Relaxed structures: BaZnOS

In BaZnOS, one Ba atom in 8 was replaced by Sr or La. All runs used one cell of 32 atoms, in which the atoms and the lattice relaxed.

Sr substituting for Ba in BaZnOS (Cmcm), 1 in 8, relaxed in r2SCAN:
32
Lattice="-5.9109 0 6.4264 -1.9695 -6.0959 -6.4257 1.9695 -6.0959 6.4257" pbc="T T T"
S -1.951 -4.572 -3.915
Ba -3.919 -4.572 -1.38
Zn -1.954 -7.61 -1.258
O -1.957 -9.133 0.011
O -5.907 -6.104 0.007
O -1.902 -6.059 -0.034
O -1.902 -3.085 -0.034
Zn -1.949 -10.668 1.262
Zn -5.91 -4.572 1.264
Zn -1.952 -4.572 1.26
Ba -3.939 -7.614 1.373
Ba 0 -7.61 1.379
Ba 0 -1.533 1.379
S -3.953 -10.668 2.447
S -3.94 -4.572 2.487
S -0.004 -4.572 2.517
S -5.908 -7.566 3.94
S -1.973 -7.618 3.969
S -1.973 -1.526 3.969
Ba -5.903 -10.668 5.043
Sr -5.917 -4.572 5.088
Ba -1.997 -4.572 5.062
Zn -3.957 -7.61 5.169
Zn 0.016 -7.629 5.168
Zn -3.957 -1.534 5.169
O -3.937 -9.135 6.433
O -4.028 -6.061 6.388
O 0.012 -6.106 6.437
O -4.028 -3.083 6.388
Zn -3.979 -4.572 7.676
Ba -1.969 -7.626 7.799
S -3.939 -7.674 10.366

Sr substituting for Ba in BaZnOS (Cmcm), 1 in 8, relaxed in PBEsol:
32
Lattice="-5.8502 0 6.3552 -1.9492 -6.0229 -6.3544 1.9492 -6.0229 6.3544" pbc="T T T"
S -1.93 -4.517 -3.836
Ba -3.879 -4.517 -1.354
Zn -1.936 -7.521 -1.274
O -1.94 -9.025 0.011
O -5.842 -6.031 0.006
O -1.881 -5.987 -0.033
O -1.881 -3.047 -0.033
Zn -1.93 -10.54 1.28
Ba -3.898 -7.523 1.346
Zn -5.848 -4.517 1.279
Zn -1.935 -4.517 1.279
Ba 0 -7.517 1.35
Ba 0 -1.517 1.35
S -3.911 -10.54 2.461
S -3.9 -4.517 2.498
S -0.005 -4.517 2.528
S -5.848 -7.477 3.858
S -1.952 -7.526 3.884
S -1.952 -1.508 3.884
Ba -5.842 -10.54 5.001
Sr -5.856 -4.517 5.041
Ba -1.977 -4.517 5.018
Zn -3.914 -7.52 5.081
Zn 0.014 -7.536 5.08
Zn -3.914 -1.514 5.081
O -3.988 -5.988 6.318
O -3.988 -3.046 6.318
O -3.893 -9.026 6.361
O 0.009 -6.032 6.365
Zn -3.936 -4.517 7.623
Ba -1.949 -7.534 7.7
S -3.899 -7.58 10.213

La substituting for Ba in BaZnOS (Cmcm), 1 in 8, relaxed in r2SCAN:
32
Lattice="-5.9968 0 6.3474 -1.9964 -6.0709 -6.3452 1.9964 -6.0709 6.3452" pbc="T T T"
S -1.956 -4.553 -3.836
Ba -3.998 -4.553 -1.395
Zn -1.965 -7.592 -1.254
O -1.792 -5.966 -0.116
O -1.792 -3.14 -0.116
O -1.972 -9.08 0.036
O -5.986 -6.097 0.035
Zn -1.964 -10.624 1.278
Zn -5.996 -4.553 1.277
Zn -1.967 -4.553 1.278
Ba -3.985 -7.578 1.389
Ba -0.002 -7.598 1.399
Ba -0.002 -1.508 1.399
S -4.036 -10.624 2.364
S -3.98 -4.553 2.437
S -0.011 -4.553 2.5
S -5.989 -7.524 3.881
S -2.006 -7.585 3.968
S -2.006 -1.521 3.968
Ba -5.985 -10.624 4.969
Ba -2.013 -4.553 4.987
Zn -4.029 -7.586 5.1
Zn 0.031 -7.586 5.091
La -6.016 -4.553 5.051
Zn -4.029 -1.52 5.1
O -4.248 -5.962 6.218
O -4.248 -3.144 6.218
O -3.989 -9.08 6.38
O 0.024 -6.097 6.381
Zn -4.064 -4.553 7.609
Ba -1.988 -7.599 7.734
S -3.992 -7.653 10.226

La substituting for Ba in BaZnOS (Cmcm), 1 in 8, relaxed in PBEsol:
32
Lattice="-5.9349 0 6.2724 -1.9755 -5.9966 -6.2699 1.9755 -5.9966 6.2699" pbc="T T T"
S -1.935 -4.497 -3.754
Ba -3.958 -4.497 -1.365
Zn -1.949 -7.502 -1.271
O -1.769 -5.892 -0.116
O -1.769 -3.103 -0.116
O -1.959 -8.97 0.038
O -5.916 -6.021 0.035
Zn -1.945 -10.494 1.297
Zn -5.931 -4.497 1.293
Zn -1.948 -4.497 1.291
Ba -3.942 -7.487 1.364
Ba -0.002 -7.503 1.369
Ba -0.002 -1.492 1.369
S -3.992 -10.494 2.382
S -3.941 -4.497 2.451
S -0.011 -4.497 2.511
S -5.927 -7.432 3.801
S -1.985 -7.49 3.877
S -1.985 -1.505 3.877
Ba -5.925 -10.494 4.927
Ba -1.997 -4.497 4.944
Zn -3.983 -7.497 5.008
Zn 0.027 -7.49 4.999
La -5.951 -4.497 4.988
Zn -3.983 -1.498 5.008
O -4.208 -5.889 6.143
O -4.208 -3.106 6.143
O -3.941 -8.97 6.305
O 0.017 -6.022 6.308
Zn -4.02 -4.497 7.549
Ba -1.967 -7.505 7.634
S -3.952 -7.56 10.071
